Crystal record: CuTa2W5 (Pm)

CuTa2W5 was modelled from TiTa2W5 (Pm; itself made from W by substitution) by replacing Ti by Cu.

The geometry is from r2SCAN (500 eV cutoff) under symmetry constraints. Values from the hybrid HSE06 and the machine-learned potential MACE-MPA-0 follow a separate relaxation.

Computing times, on virtual CPUs of a shared AMD EPYC server
Method | k-points | One run
r2SCAN | 8×9×8 | 3 min on 1 CPU
r2SCAN+SOC | 8×9×8 | 2.1 min on 4 CPUs
HSE06 | 7×7×7 | 93 s on 8 CPUs
HSE03 | 7×7×7 | 73 s on 8 CPUs
MACE-MPA-0 | n/a | under 1 s on 1 CPU
One run is the wall time to compute the 8-atom cell from scratch, at fixed geometry with those k-points, plus any analysis of its bands, orbitals and charges, which differs between methods.

HSE06 tends to make a metal's bands too wide and its moments too large, so a GGA is often nearer to measurement. The density of states is a broadened average over interpolated bands, and can be 20% or more from the value at the Fermi level itself.

Property | r2SCAN | HSE06 | MACE-MPA-0
Formation energy (eV/atom) | 0.123 | 0.146 | 0.115
Volume per atom (Å³) | 15.94 | 15.92 | 16.05
Bulk modulus (GPa) | n/a | n/a | 270
Density of states at E_F (states/eV per atom) | 0.51 | 0.44 | n/a

It has no band gap in r2SCAN, and the states at the Fermi level are mainly W d and Ta d. It has none in HSE06 or HSE03 either.

At 0 K, MACE-MPA-0 finds no imaginary vibration in a supercell of 64 atoms. In r2SCAN it is unstable against its elements.

The crystal is monoclinic, Pm (No. 6), with a = 5.490 Å, b = 4.485 Å, c = 5.502 Å, β = 109.8°. Its sites are Cu 1a (0.505, 0, 0.496); Ta 1b (0.743, 1/2, 0.252), 1b (0.749, 1/2, 0.751); W 1a (0.005, 0, 0.007), 1a (0.006, 0, 0.506), 1a (0.499, 0, 0.997), 1b (0.243, 1/2, 0.247), 1b (0.251, 1/2, 0.744).